Relaxed structures: PdTe2

In PdTe2, a fraction x of the Pd atoms was replaced by Pt. Every composition used one cell of 9 atoms with 3 of these sites, and the atoms and the lattice relaxed.

Pd2PtTe6 (R-3), relaxed in LDA (Quantum ESPRESSO):
{"group": "R-3", "cell": {"a": 6.972, "c": 15.174}, "sites": [["Pd", "6c", 0, 0, 0.3337], ["Pt", "3a", 0, 0, 0], ["Te", "18f", 0.0001, 0.6655, 0.4228]]}

PdPt2Te6 (R-3), relaxed in LDA (Quantum ESPRESSO):
{"group": "R-3", "cell": {"a": 6.98, "c": 15.209}, "sites": [["Pd", "3a", 0, 0, 0], ["Pt", "6c", 0, 0, 0.333], ["Te", "18f", 0, 0.3323, 0.5776]]}
